Relaxed structures: InAlO3

One point defect at a time was put into InAlO3: Al vacancy; In vacancy; Al-on-In antisite. The perfect cell has 40 atoms. Its lattice was held, and the atoms relaxed.

A neutral Al vacancy in InAlO3 (R32), 40-atom cell, spin-polarized, relaxed in PBE (VASP):
{"group": "R3", "cell": {"a": 10.481, "c": 13.762}, "sites": [["Al", "3a", 0, 0, 0.1038], ["Al", "9b", 0.0002, 0.4983, 0.8966], ["Al", "9b", 0.0083, 0.5037, 0.1017], ["In", "3a", 0, 0, 0.3838], ["In", "3a", 0, 0, 0.6025], ["In", "9b", 0.0077, 0.5091, 0.3912], ["In", "9b", 0.0178, 0.5067, 0.6048], ["O", "9b", 0.0016, 0.3407, 0.1695], ["O", "9b", 0.0065, 0.637, 0.995], ["O", "9b", 0.0098, 0.8418, 0.1684], ["O", "9b", 0.0251, 0.1992, 0.3321], ["O", "9b", 0.141, 0.0013, 0.0177], ["O", "9b", 0.1437, 0.6717, 0.496], ["O", "9b", 0.1673, 0.1627, 0.4971], ["O", "9b", 0.1703, 0.4694, 0.3342]]}

A neutral Al-on-In antisite in InAlO3 (R32), 40-atom cell, relaxed in PBE (VASP):
{"group": "R3", "cell": {"a": 10.481, "c": 13.762}, "sites": [["Al", "3a", 0, 0, 0.1014], ["Al", "3a", 0, 0, 0.4], ["Al", "3a", 0, 0, 0.8952], ["Al", "9b", 0.0083, 0.5027, 0.1016], ["Al", "9b", 0.165, 0.8283, 0.2272], ["In", "3a", 0, 0, 0.6113], ["In", "9b", 0.1646, 0.8311, 0.7268], ["In", "9b", 0.1671, 0.3413, 0.9439], ["O", "9b", 0.0004, 0.3379, 0.8339], ["O", "9b", 0.0013, 0.1367, 0.9987], ["O", "9b", 0.0044, 0.836, 0.1651], ["O", "9b", 0.027, 0.1748, 0.3422], ["O", "9b", 0.033, 0.6995, 0.3303], ["O", "9b", 0.1607, 0.4608, 0.3322], ["O", "9b", 0.1608, 0.1586, 0.4973], ["O", "9b", 0.1684, 0.6718, 0.4982]]}
